Relaxed structures: Cd6HgS6Se

One point defect at a time was put into Cd6HgS6Se: S vacancy (site 1 of 6); S vacancy (site 2 of 6); Cd vacancy (site 4 of 6). The perfect cell has 42 atoms. Its lattice was held, and the atoms relaxed.

Cd6HgS6Se (R3m), relaxed in PBEsol:
{"group": "R3m", "cell": {"a": 4.15, "c": 71.122}, "sites": [["Cd", "3a", 0, 0, 0.0014], ["Cd", "3a", 0, 0, 0.1423], ["Cd", "3a", 0, 0, 0.4287], ["Cd", "3a", 0, 0, 0.5694], ["Cd", "3a", 0, 0, 0.715], ["Cd", "3a", 0, 0, 0.8559], ["Hg", "3a", 0, 0, 0.2873], ["S", "3a", 0, 0, 0.1068], ["S", "3a", 0, 0, 0.3932], ["S", "3a", 0, 0, 0.5341], ["S", "3a", 0, 0, 0.6795], ["S", "3a", 0, 0, 0.8204], ["S", "3a", 0, 0, 0.966], ["Se", "3a", 0, 0, 0.2502]]}

Cd6HgS6Se (R3m), relaxed in r2SCAN:
{"group": "R3m", "cell": {"a": 4.188, "c": 71.769}, "sites": [["Cd", "3a", 0, 0, 0.1441], ["Cd", "3a", 0, 0, 0.285], ["Cd", "3a", 0, 0, 0.4305], ["Cd", "3a", 0, 0, 0.5713], ["Cd", "3a", 0, 0, 0.8577], ["Cd", "3a", 0, 0, 0.9986], ["Hg", "3a", 0, 0, 0.7128], ["S", "3a", 0, 0, 0.0341], ["S", "3a", 0, 0, 0.1796], ["S", "3a", 0, 0, 0.3205], ["S", "3a", 0, 0, 0.4659], ["S", "3a", 0, 0, 0.6068], ["S", "3a", 0, 0, 0.8932], ["Se", "3a", 0, 0, 0.7499]]}

A neutral S vacancy (site 1 of 6) in Cd6HgS6Se (R3m), 42-atom cell, relaxed in PBEsol:
41
Lattice="0 7.1878 0 6.2248 3.5939 0 -2.0749 -1.198 -23.7074" pbc="T T T"
Cd 0.165 2.496 -23.7
Cd -1.906 6.083 -23.7
S 2.233 3.771 -22.96
S 0.232 7.236 -22.96
S -1.928 3.679 -22.89
Cd 2.185 3.697 -20.409
Cd 0.145 7.232 -20.409
Cd 4.241 7.24 -20.354
S 2.179 1.291 -19.539
S 4.283 4.836 -19.539
S 0.101 4.85 -19.526
Cd 2.13 1.241 -16.993
Cd 0.059 4.826 -16.983
Cd 4.215 4.818 -16.993
S 0.054 2.43 -16.126
S 2.137 6.026 -16.146
S 4.207 9.613 -16.126
Cd 0.004 2.404 -13.581
Cd 2.082 5.994 -13.601
Cd 4.158 9.583 -13.581
S 2.083 3.599 -12.735
S 0.009 7.192 -12.735
S 4.146 7.185 -12.723
Cd -0.042 -0.013 -10.19
Cd 2.043 3.564 -10.19
Cd 4.072 7.143 -10.175
S -0.061 4.757 -9.392
S 2.017 1.184 -9.298
S 4.109 4.749 -9.298
Cd -0.183 4.686 -6.883
Cd 1.962 1.24 -6.743
Cd 4.13 4.673 -6.743
Se 1.962 5.924 -5.969
Se -0.131 2.383 -5.656
Se 4.073 9.477 -5.656
Hg 1.501 5.659 -3.427
Hg 5.681 6.395 -2.936
Hg 4.229 8.91 -2.936
S -0.17 0.08 -2.483
S 2.059 3.407 -2.483
Cd 4.381 7.321 -0.299

A neutral S vacancy (site 1 of 6) in Cd6HgS6Se (R3m), 42-atom cell, relaxed in r2SCAN:
41
Lattice="0 7.2533 0 6.2815 3.6266 0 -2.0938 -1.2089 -23.9232" pbc="T T T"
S 2.253 3.794 -23.158
S 0.225 7.308 -23.158
S -1.939 3.716 -23.094
Cd 2.207 3.727 -20.585
Cd 0.143 7.301 -20.585
Cd 4.285 7.309 -20.533
S 2.201 1.3 -19.712
S 0.106 4.897 -19.7
S 4.32 4.883 -19.712
Cd 2.151 1.253 -17.141
Cd 0.061 4.871 -17.132
Cd 4.254 4.863 -17.141
S 0.056 2.453 -16.273
S 2.157 6.081 -16.291
S 4.246 9.702 -16.273
Cd 0.003 2.425 -13.703
Cd 2.099 6.047 -13.722
Cd 4.195 9.67 -13.703
S 0.007 0.004 -12.853
S 2.101 3.63 -12.853
S 4.182 7.25 -12.842
Cd -0.044 -0.013 -10.284
Cd 2.061 3.595 -10.284
Cd 4.109 7.208 -10.27
S -0.062 4.8 -9.484
S 2.035 1.194 -9.389
S 4.145 4.792 -9.389
Cd -0.18 4.732 -6.95
Cd 1.983 1.251 -6.807
Cd 4.169 4.719 -6.807
Se 1.983 5.981 -6.025
Se -0.128 2.406 -5.728
Se 4.113 9.566 -5.728
Hg 1.526 5.717 -3.462
Hg 5.705 6.461 -2.978
Hg 4.26 8.963 -2.978
S -0.162 0.077 -2.512
S 2.079 3.448 -2.512
Cd 4.416 7.385 -0.236
Cd 2.261 3.727 -0.008
Cd 0.171 7.348 -0.008

A neutral S vacancy (site 2 of 6) in Cd6HgS6Se (R3m), 42-atom cell, relaxed in PBEsol:
41
Lattice="0 7.1878 0 6.2248 3.5939 0 -2.0749 -1.198 -23.7074" pbc="T T T"
Cd -0.005 2.393 -23.695
Cd -2.066 5.985 -23.696
Cd 2.075 5.999 -23.696
S 0 0.001 -22.817
S 2.078 3.595 -22.842
S 4.151 7.187 -22.817
Cd -0.004 0.003 -20.274
Cd 2.08 3.597 -20.294
Cd 4.15 7.183 -20.274
S 2.075 1.202 -19.415
S 0.003 4.79 -19.415
S 4.147 4.79 -19.394
Cd 2.075 1.199 -16.874
Cd 0.001 4.791 -16.874
Cd 4.147 4.79 -16.844
S 0.006 2.399 -15.994
S 2.066 5.996 -15.99
S 4.151 9.573 -15.99
Cd 0.019 2.407 -13.451
Cd 2.049 6.007 -13.445
Cd 4.151 9.552 -13.445
S -0.039 0.021 -12.574
S 2.109 3.613 -12.587
S 4.149 7.143 -12.574
Cd -0.181 0.109 -10.021
Cd 2.213 3.674 -10.039
Cd 4.153 6.976 -10.021
S -0.006 4.797 -9.386
S 2.076 8.378 -9.386
Cd 4.157 4.796 -7.729
Cd 2.078 1.201 -6.828
Cd 0.004 4.793 -6.828
Se -0.165 2.301 -6.105
Se 4.154 2.595 -6.112
Se 2.25 5.894 -6.112
Hg -0.069 2.356 -3.438
Hg 4.153 2.483 -3.444
Hg 2.152 5.949 -3.444
S 2.031 3.569 -2.532
S 0.051 7.161 -2.533
S 4.152 7.245 -2.533

A neutral Cd vacancy (site 4 of 6) in Cd6HgS6Se (R3m), 42-atom cell, spin-polarized, relaxed in PBEsol:
41
Lattice="0 7.1878 0 6.2248 3.5939 0 -2.0749 -1.198 -23.7074" pbc="T T T"
Cd 0.001 2.396 -23.573
Cd 4.15 2.396 -23.568
Cd 2.075 5.99 -23.573
S 0.001 0.001 -22.756
S 2.074 3.595 -22.756
S 4.15 7.186 -22.756
Cd 0 0 -20.197
Cd 2.074 3.594 -20.197
Cd 4.15 7.187 -20.197
S 2.077 1.199 -19.398
S -0.003 4.793 -19.398
S 4.149 4.788 -19.398
Cd 2.136 1.233 -16.819
Cd 4.15 4.72 -16.819
Cd -0.062 4.828 -16.819
S 0 2.396 -16.109
S 2.075 5.99 -16.109
S 4.149 2.396 -15.949
Cd 0.002 2.396 -13.542
Cd 2.076 5.992 -13.542
S -0.049 -0.028 -12.87
S 2.123 3.568 -12.869
S 4.151 7.242 -12.869
Cd -0.004 -0.002 -10.399
Cd 2.077 3.592 -10.398
Cd 4.149 7.191 -10.398
S 2.073 1.197 -9.482
S 0 4.791 -9.481
S 4.15 4.792 -9.481
Cd 2.072 1.196 -6.992
Cd 0.002 4.791 -6.992
Cd 4.15 4.794 -6.992
Se 0 2.396 -5.932
Se 4.15 2.396 -5.939
Se 2.075 5.99 -5.932
Hg 0.001 2.396 -3.287
Hg 4.152 2.397 -3.295
Hg 2.075 5.991 -3.287
S 0 0 -2.41
S 2.077 3.593 -2.414
S 4.15 7.189 -2.414

A neutral Cd vacancy (site 4 of 6) in Cd6HgS6Se (R3m), 42-atom cell, spin-polarized, relaxed in r2SCAN:
41
Lattice="0 7.2533 0 6.2815 3.6266 0 -2.0938 -1.2089 -23.9232" pbc="T T T"
Cd 0.001 2.418 -23.79
Cd 4.187 2.418 -23.788
Cd 2.094 6.045 -23.79
S 0 0 -22.972
S 2.093 3.627 -22.972
S 4.188 7.252 -22.972
Cd -0.002 -0.001 -20.395
Cd 2.096 3.626 -20.396
Cd 4.188 7.255 -20.396
S 2.095 1.209 -19.591
S -0.001 4.836 -19.59
S 4.188 4.835 -19.59
Cd 2.12 1.224 -16.996
Cd 4.188 4.805 -16.995
Cd -0.026 4.851 -16.995
S 0 2.418 -16.248
S 4.187 2.417 -16.222
S 2.094 6.044 -16.248
Cd 0.001 2.416 -13.661
Cd 2.093 6.046 -13.661
S -0.035 -0.02 -12.96
S 2.126 3.609 -12.959
S 4.189 7.29 -12.959
Cd -0.009 -0.005 -10.467
Cd 2.102 3.622 -10.466
Cd 4.187 7.262 -10.466
S 2.09 1.207 -9.548
S 0.003 4.834 -9.548
S 4.187 4.839 -9.548
Cd 2.091 1.207 -7.038
Cd 0.003 4.834 -7.037
Cd 4.188 4.838 -7.037
Se 0 2.418 -5.979
Se 4.188 2.418 -5.987
Se 2.094 6.044 -5.979
Hg 0.001 2.418 -3.315
Hg 4.189 2.418 -3.325
Hg 2.094 6.045 -3.315
S -0.001 0 -2.432
S 2.096 3.626 -2.433
S 4.188 7.255 -2.433
